Relaxed structures: Sc2InAlN4

In Sc2InAlN4, one Sc atom in 8 (site 2 of 2) was replaced by Ca, Ti or Pb. All runs used one cell of 32 atoms, in which the atoms and the lattice relaxed.

Sc2InAlN4 (P4mm), relaxed in r2SCAN+rVV10:
{"group": "P4mm", "cell": {"a": 3.16, "c": 8.81}, "sites": [["Al", "1b", 0.5, 0.5, 0.2467], ["In", "1a", 0, 0, 0.4945], ["N", "1a", 0, 0, 0.246], ["N", "1a", 0, 0, 0.7566], ["N", "1b", 0.5, 0.5, 0.0107], ["N", "1b", 0.5, 0.5, 0.4803], ["Sc", "1a", 0, 0, 0.0106], ["Sc", "1b", 0.5, 0.5, 0.7546]]}

Ca substituting for Sc (site 2 of 2) in Sc2InAlN4 (P4mm), 1 in 8, spin-polarized, relaxed in r2SCAN:
{"group": "I4mm", "cell": {"a": 6.383, "c": 17.623}, "sites": [["Al", "2a", 0, 0, 0.127], ["Al", "2a", 0, 0, 0.6279], ["Al", "4b", 0, 0.5, 0.1271], ["Ca", "2a", 0, 0, 0.3764], ["In", "8c", 0.2498, 0.2498, 0.0024], ["N", "2a", 0, 0, 0.0126], ["N", "2a", 0, 0, 0.2383], ["N", "2a", 0, 0, 0.5155], ["N", "2a", 0, 0, 0.7422], ["N", "4b", 0, 0.5, 0.0103], ["N", "4b", 0, 0.5, 0.2439], ["N", "8c", 0.2407, 0.2407, 0.8717], ["N", "8c", 0.2492, 0.2492, 0.6265], ["Sc", "2a", 0, 0, 0.8718], ["Sc", "4b", 0, 0.5, 0.3723], ["Sc", "8c", 0.2492, 0.2492, 0.2447]]}

Ca substituting for Sc (site 2 of 2) in Sc2InAlN4 (P4mm), 1 in 8, spin-polarized, relaxed in PBEsol:
{"group": "I4mm", "cell": {"a": 6.352, "c": 17.583}, "sites": [["Al", "2a", 0, 0, 0.1273], ["Al", "2a", 0, 0, 0.6282], ["Al", "4b", 0, 0.5, 0.1274], ["Ca", "2a", 0, 0, 0.3766], ["In", "8c", 0.2497, 0.2497, 0.002], ["N", "2a", 0, 0, 0.012], ["N", "2a", 0, 0, 0.2393], ["N", "2a", 0, 0, 0.5151], ["N", "2a", 0, 0, 0.7431], ["N", "4b", 0, 0.5, 0.0098], ["N", "4b", 0, 0.5, 0.2447], ["N", "8c", 0.2408, 0.2408, 0.8709], ["N", "8c", 0.2493, 0.2493, 0.6267], ["Sc", "2a", 0, 0, 0.8714], ["Sc", "4b", 0, 0.5, 0.3719], ["Sc", "8c", 0.2492, 0.2492, 0.2452]]}

Ca substituting for Sc (site 2 of 2) in Sc2InAlN4 (P4mm), 1 in 8, spin-polarized, relaxed in r2SCAN+rVV10:
{"group": "I4mm", "cell": {"a": 6.368, "c": 17.592}, "sites": [["Al", "2a", 0, 0, 0.127], ["Al", "2a", 0, 0, 0.6279], ["Al", "4b", 0, 0.5, 0.1271], ["Ca", "2a", 0, 0, 0.3765], ["In", "8c", 0.2498, 0.2498, 0.0023], ["N", "2a", 0, 0, 0.0122], ["N", "2a", 0, 0, 0.2385], ["N", "2a", 0, 0, 0.5153], ["N", "2a", 0, 0, 0.7423], ["N", "4b", 0, 0.5, 0.0101], ["N", "4b", 0, 0.5, 0.244], ["N", "8c", 0.2408, 0.2408, 0.8717], ["N", "8c", 0.2493, 0.2493, 0.6265], ["Sc", "2a", 0, 0, 0.8721], ["Sc", "4b", 0, 0.5, 0.3724], ["Sc", "8c", 0.2492, 0.2492, 0.2449]]}

Ti substituting for Sc (site 2 of 2) in Sc2InAlN4 (P4mm), 1 in 8, relaxed in r2SCAN:
{"group": "I4mm", "cell": {"a": 6.29, "c": 17.729}, "sites": [["Al", "2a", 0, 0, 0.1225], ["Al", "2a", 0, 0, 0.6278], ["Al", "4b", 0, 0.5, 0.1272], ["In", "8c", 0.2478, 0.2478, 0.5026], ["N", "2a", 0, 0, 0.0054], ["N", "2a", 0, 0, 0.2527], ["N", "2a", 0, 0, 0.5164], ["N", "2a", 0, 0, 0.7433], ["N", "4b", 0, 0.5, 0.0103], ["N", "4b", 0, 0.5, 0.2441], ["N", "8c", 0.2426, 0.2426, 0.3715], ["N", "8c", 0.2429, 0.2429, 0.1275], ["Sc", "2a", 0, 0, 0.8747], ["Sc", "4b", 0, 0.5, 0.372], ["Sc", "8c", 0.2487, 0.2487, 0.7453], ["Ti", "2a", 0, 0, 0.3622]]}

Ti substituting for Sc (site 2 of 2) in Sc2InAlN4 (P4mm), 1 in 8, relaxed in PBEsol:
{"group": "I4mm", "cell": {"a": 6.263, "c": 17.672}, "sites": [["Al", "2a", 0, 0, 0.1237], ["Al", "2a", 0, 0, 0.628], ["Al", "4b", 0, 0.5, 0.1275], ["In", "8c", 0.2479, 0.2479, 0.5022], ["N", "2a", 0, 0, 0.0051], ["N", "2a", 0, 0, 0.2522], ["N", "2a", 0, 0, 0.5158], ["N", "2a", 0, 0, 0.7446], ["N", "4b", 0, 0.5, 0.0099], ["N", "4b", 0, 0.5, 0.245], ["N", "8c", 0.2421, 0.2421, 0.3709], ["N", "8c", 0.2437, 0.2437, 0.1277], ["Sc", "2a", 0, 0, 0.8743], ["Sc", "4b", 0, 0.5, 0.3717], ["Sc", "8c", 0.2485, 0.2485, 0.7458], ["Ti", "2a", 0, 0, 0.362]]}

Ti substituting for Sc (site 2 of 2) in Sc2InAlN4 (P4mm), 1 in 8, relaxed in r2SCAN+rVV10:
{"group": "I4mm", "cell": {"a": 6.277, "c": 17.683}, "sites": [["Al", "2a", 0, 0, 0.1229], ["Al", "2a", 0, 0, 0.6276], ["Al", "4b", 0, 0.5, 0.1272], ["In", "8c", 0.2479, 0.2479, 0.5024], ["N", "2a", 0, 0, 0.0055], ["N", "2a", 0, 0, 0.2524], ["N", "2a", 0, 0, 0.5156], ["N", "2a", 0, 0, 0.7437], ["N", "4b", 0, 0.5, 0.01], ["N", "4b", 0, 0.5, 0.2443], ["N", "8c", 0.2426, 0.2426, 0.3715], ["N", "8c", 0.2434, 0.2434, 0.1274], ["Sc", "2a", 0, 0, 0.8746], ["Sc", "4b", 0, 0.5, 0.3723], ["Sc", "8c", 0.2487, 0.2487, 0.7455], ["Ti", "2a", 0, 0, 0.3626]]}

Pb substituting for Sc (site 2 of 2) in Sc2InAlN4 (P4mm), 1 in 8, spin-polarized, relaxed in r2SCAN:
{"group": "I4mm", "cell": {"a": 6.394, "c": 17.813}, "sites": [["Al", "2a", 0, 0, 0.1259], ["Al", "2a", 0, 0, 0.6283], ["Al", "4b", 0, 0.5, 0.1266], ["In", "8c", 0.2492, 0.2492, 0.0043], ["N", "2a", 0, 0, 0.0129], ["N", "2a", 0, 0, 0.2373], ["N", "2a", 0, 0, 0.5173], ["N", "2a", 0, 0, 0.7417], ["N", "4b", 0, 0.5, 0.0101], ["N", "4b", 0, 0.5, 0.2449], ["N", "8c", 0.2371, 0.2371, 0.8717], ["N", "8c", 0.25, 0.25, 0.6273], ["Pb", "2a", 0, 0, 0.3721], ["Sc", "2a", 0, 0, 0.872], ["Sc", "4b", 0, 0.5, 0.372], ["Sc", "8c", 0.2491, 0.2491, 0.743]]}

Pb substituting for Sc (site 2 of 2) in Sc2InAlN4 (P4mm), 1 in 8, spin-polarized, relaxed in PBEsol:
{"group": "I4mm", "cell": {"a": 6.364, "c": 17.754}, "sites": [["Al", "2a", 0, 0, 0.1262], ["Al", "2a", 0, 0, 0.6287], ["Al", "4b", 0, 0.5, 0.1269], ["In", "8c", 0.2489, 0.2489, 0.0039], ["N", "2a", 0, 0, 0.0128], ["N", "2a", 0, 0, 0.238], ["N", "2a", 0, 0, 0.5157], ["N", "2a", 0, 0, 0.7431], ["N", "4b", 0, 0.5, 0.0098], ["N", "4b", 0, 0.5, 0.2459], ["N", "8c", 0.2375, 0.2375, 0.8712], ["N", "8c", 0.249, 0.249, 0.6274], ["Pb", "2a", 0, 0, 0.3722], ["Sc", "2a", 0, 0, 0.8709], ["Sc", "4b", 0, 0.5, 0.3714], ["Sc", "8c", 0.2491, 0.2491, 0.7436]]}

Pb substituting for Sc (site 2 of 2) in Sc2InAlN4 (P4mm), 1 in 8, spin-polarized, relaxed in r2SCAN+rVV10:
{"group": "I4mm", "cell": {"a": 6.379, "c": 17.773}, "sites": [["Al", "2a", 0, 0, 0.1259], ["Al", "2a", 0, 0, 0.6283], ["Al", "4b", 0, 0.5, 0.1266], ["In", "8c", 0.2493, 0.2493, 0.0041], ["N", "2a", 0, 0, 0.0124], ["N", "2a", 0, 0, 0.2375], ["N", "2a", 0, 0, 0.517], ["N", "2a", 0, 0, 0.7419], ["N", "4b", 0, 0.5, 0.0097], ["N", "4b", 0, 0.5, 0.2451], ["N", "8c", 0.2373, 0.2373, 0.8717], ["N", "8c", 0.2499, 0.2499, 0.1272], ["Pb", "2a", 0, 0, 0.3721], ["Sc", "2a", 0, 0, 0.8723], ["Sc", "4b", 0, 0.5, 0.3723], ["Sc", "8c", 0.249, 0.249, 0.7433]]}
